Computed properties of SrCaSb4 (P-1)

This crystal was built from SrSb2 (P21/m) by replacing 50% of the Sr by Ca in an ordered pattern.

How was it computed?
PBEsol: plane-wave DFT (our DFT code), gave the structure
PET-OMat-S: machine-learned potential, relaxed for itself
r2SCAN: meta-GGA DFT (our DFT code), relaxed for itself

Computing times, on virtual CPUs of a shared AMD EPYC server
Method | k-points | One run
PBEsol (our DFT code) | 5×5×4 | 85 s on 1 CPU
r2SCAN (our DFT code) | 5×5×4 | 49 s on 2 CPUs
r2SCAN-L (VASP) | 5×5×4 | not given
HISS (our DFT code) | 5×5×4 | 73 s on 8 CPUs
HSE06 (our DFT code) | 5×5×4 | 67 s on 8 CPUs
PET-OMat-S | n/a | under 1 s on 1 CPU
One run is the wall time to compute the 12-atom cell from scratch, at fixed geometry with those k-points, plus any analysis of its bands, orbitals and charges, which differs between methods.

The density of states is a broadened average over interpolated bands, and can be 20% or more from the value at the Fermi level itself.

Where are the atoms?
The crystal is triclinic (P-1). Its primitive cell in extended XYZ format, in Å:
12
Lattice="-4.7217 4.3042 0.0649 -4.7169 -4.2988 0.0575 2.7312 0.0064 8.4927" pbc="T T T"
Ca -4.733 -1.065 1.816
Ca -1.975 1.077 6.799
Sr -4.719 3.222 1.819
Sr -1.988 -3.211 6.796
Sb -4.33 -1.056 7.569
Sb 0.386 -1.075 7.488
Sb -7.093 1.087 1.128
Sb -2.377 1.067 1.046
Sb -2.415 -1.082 4.119
Sb -2.299 3.227 4.152
Sb -4.409 -3.215 4.463
Sb -4.292 1.093 4.496

What does the calculation predict?
Property | PBEsol | PET-OMat-S | r2SCAN
Formation energy (eV/atom) | −0.671 | −0.625 | −0.756
Volume per atom (Å³) | 28.85 | 30.96 | 31.09
Bulk modulus (GPa) | 34 | 30 | 35
Density of states within 0.4 eV of E_F (states/eV per atom) | 0.32 | n/a | 0.26
Shear modulus (GPa) | 21 | 17 | 20
Debye temperature from elasticity (K) | 202 | 185 | 203

It has no band gap in PBEsol, and the states at the Fermi level are mainly Sb p.

What is known of its stability?
At 0 K, PBEsol finds no imaginary vibration at the zone centre. Its PBEsol energy of mixing from SrSb2 and CaSb2 in the P21/m structure is +9 meV/atom.